Relaxed structures: V2GaC

Biaxial strain was applied to V2GaC in the (0001) plane. Positive strain is tensile. The atoms and the rest of the lattice relaxed, so that the only stress is the imposed one.

V2GaC (P63/mmc), relaxed in r2SCAN+D3(BJ)-ATM+SOC:
{"group": "P6_3/mmc", "cell": {"a": 2.908, "c": 12.75}, "sites": [["C", "2a", 0, 0, 0], ["Ga", "2c", "1/3", "2/3", 0.25], ["V", "4f", "1/3", "2/3", 0.5861]]}

V2GaC (P63/mmc), relaxed in HSE12:
{"group": "P6_3/mmc", "cell": {"a": 2.893, "c": 12.684}, "sites": [["C", "2a", 0, 0, 0], ["Ga", "2c", "1/3", "2/3", 0.25], ["V", "4f", "1/3", "2/3", 0.585]]}

V2GaC (P63/mmc), -1% biaxial strain in the (0001) plane, relaxed in r2SCAN:
{"group": "P6_3/mmc", "cell": {"a": 2.888, "c": 12.885}, "sites": [["C", "2a", 0, 0, 0], ["Ga", "2c", "1/3", "2/3", 0.25], ["V", "4f", "1/3", "2/3", 0.5861]]}

V2GaC (P63/mmc), -1% biaxial strain in the (0001) plane, relaxed in PBEsol:
{"group": "P6_3/mmc", "cell": {"a": 2.872, "c": 12.824}, "sites": [["C", "2a", 0, 0, 0], ["Ga", "2c", "1/3", "2/3", 0.25], ["V", "4f", "1/3", "2/3", 0.586]]}

V2GaC (P63/mmc), -1% biaxial strain in the (0001) plane, relaxed in r2SCAN+D3(BJ)-ATM+SOC:
{"group": "P6_3/mmc", "cell": {"a": 2.878, "c": 12.85}, "sites": [["C", "2a", 0, 0, 0], ["Ga", "2c", "1/3", "2/3", 0.25], ["V", "4f", "1/3", "2/3", 0.5865]]}

V2GaC (P63/mmc), -1% biaxial strain in the (0001) plane, relaxed in HSE06:
{"group": "P6_3/mmc", "cell": {"a": 2.872, "c": 12.809}, "sites": [["C", "2a", 0, 0, 0], ["Ga", "2c", "1/3", "2/3", 0.25], ["V", "4f", "1/3", "2/3", 0.5854]]}

V2GaC (P63/mmc), -1% biaxial strain in the (0001) plane, relaxed in HSE12:
{"group": "P6_3/mmc", "cell": {"a": 2.865, "c": 12.771}, "sites": [["C", "2a", 0, 0, 0], ["Ga", "2c", "1/3", "2/3", 0.25], ["V", "4f", "1/3", "2/3", 0.5854]]}

V2GaC (P63/mmc), +1% biaxial strain in the (0001) plane, relaxed in r2SCAN:
{"group": "P6_3/mmc", "cell": {"a": 2.947, "c": 12.686}, "sites": [["C", "2a", 0, 0, 0], ["Ga", "2c", "1/3", "2/3", 0.25], ["V", "4f", "1/3", "2/3", 0.5854]]}

V2GaC (P63/mmc), +1% biaxial strain in the (0001) plane, relaxed in PBEsol:
{"group": "P6_3/mmc", "cell": {"a": 2.93, "c": 12.626}, "sites": [["C", "2a", 0, 0, 0], ["Ga", "2c", "1/3", "2/3", 0.25], ["V", "4f", "1/3", "2/3", 0.5854]]}

V2GaC (P63/mmc), +1% biaxial strain in the (0001) plane, relaxed in r2SCAN+D3(BJ)-ATM+SOC:
{"group": "P6_3/mmc", "cell": {"a": 2.937, "c": 12.65}, "sites": [["C", "2a", 0, 0, 0], ["Ga", "2c", "1/3", "2/3", 0.25], ["V", "4f", "1/3", "2/3", 0.5858]]}

V2GaC (P63/mmc), +1% biaxial strain in the (0001) plane, relaxed in HSE06:
{"group": "P6_3/mmc", "cell": {"a": 2.93, "c": 12.634}, "sites": [["C", "2a", 0, 0, 0], ["Ga", "2c", "1/3", "2/3", 0.25], ["V", "4f", "1/3", "2/3", 0.5847]]}

V2GaC (P63/mmc), +1% biaxial strain in the (0001) plane, relaxed in HSE12:
{"group": "P6_3/mmc", "cell": {"a": 2.923, "c": 12.594}, "sites": [["C", "2a", 0, 0, 0], ["Ga", "2c", "1/3", "2/3", 0.25], ["V", "4f", "1/3", "2/3", 0.5847]]}

V2GaC (P63/mmc), +2% biaxial strain in the (0001) plane, relaxed in r2SCAN:
{"group": "P6_3/mmc", "cell": {"a": 2.976, "c": 12.589}, "sites": [["C", "2a", 0, 0, 0], ["Ga", "2c", "1/3", "2/3", 0.25], ["V", "4f", "1/3", "2/3", 0.5852]]}

V2GaC (P63/mmc), +2% biaxial strain in the (0001) plane, relaxed in PBEsol:
{"group": "P6_3/mmc", "cell": {"a": 2.959, "c": 12.529}, "sites": [["C", "2a", 0, 0, 0], ["Ga", "2c", "1/3", "2/3", 0.25], ["V", "4f", "1/3", "2/3", 0.5852]]}

V2GaC (P63/mmc), +2% biaxial strain in the (0001) plane, relaxed in r2SCAN+D3(BJ)-ATM+SOC:
{"group": "P6_3/mmc", "cell": {"a": 2.966, "c": 12.551}, "sites": [["C", "2a", 0, 0, 0], ["Ga", "2c", "1/3", "2/3", 0.25], ["V", "4f", "1/3", "2/3", 0.5855]]}

V2GaC (P63/mmc), +2% biaxial strain in the (0001) plane, relaxed in HSE06:
{"group": "P6_3/mmc", "cell": {"a": 2.959, "c": 12.529}, "sites": [["C", "2a", 0, 0, 0], ["Ga", "2c", "1/3", "2/3", 0.25], ["V", "4f", "1/3", "2/3", 0.5844]]}

V2GaC (P63/mmc), +2% biaxial strain in the (0001) plane, relaxed in HSE12:
{"group": "P6_3/mmc", "cell": {"a": 2.952, "c": 12.484}, "sites": [["C", "2a", 0, 0, 0], ["Ga", "2c", "1/3", "2/3", 0.25], ["V", "4f", "1/3", "2/3", 0.5844]]}

V2GaC (P63/mmc), +2% biaxial strain in the (0001) plane, other dimensions held, relaxed in r2SCAN:
{"group": "P6_3/mmc", "cell": {"a": 2.976, "c": 12.786}, "sites": [["C", "2a", 0, 0, 0], ["Ga", "2c", "1/3", "2/3", 0.25], ["V", "4f", "1/3", "2/3", 0.5846]]}

V2GaC (P63/mmc), +2% biaxial strain in the (0001) plane, other dimensions held, relaxed in PBEsol:
{"group": "P6_3/mmc", "cell": {"a": 2.959, "c": 12.723}, "sites": [["C", "2a", 0, 0, 0], ["Ga", "2c", "1/3", "2/3", 0.25], ["V", "4f", "1/3", "2/3", 0.5846]]}

V2GaC (P63/mmc), +2% biaxial strain in the (0001) plane, other dimensions held, relaxed in r2SCAN+D3(BJ)-ATM+SOC:
{"group": "P6_3/mmc", "cell": {"a": 2.966, "c": 12.751}, "sites": [["C", "2a", 0, 0, 0], ["Ga", "2c", "1/3", "2/3", 0.25], ["V", "4f", "1/3", "2/3", 0.5849]]}

V2GaC (P63/mmc), +2% biaxial strain in the (0001) plane, other dimensions held, relaxed in HSE06:
{"group": "P6_3/mmc", "cell": {"a": 2.959, "c": 12.72}, "sites": [["C", "2a", 0, 0, 0], ["Ga", "2c", "1/3", "2/3", 0.25], ["V", "4f", "1/3", "2/3", 0.5837]]}

V2GaC (P63/mmc), +2% biaxial strain in the (0001) plane, other dimensions held, relaxed in HSE12:
{"group": "P6_3/mmc", "cell": {"a": 2.952, "c": 12.681}, "sites": [["C", "2a", 0, 0, 0], ["Ga", "2c", "1/3", "2/3", 0.25], ["V", "4f", "1/3", "2/3", 0.5837]]}
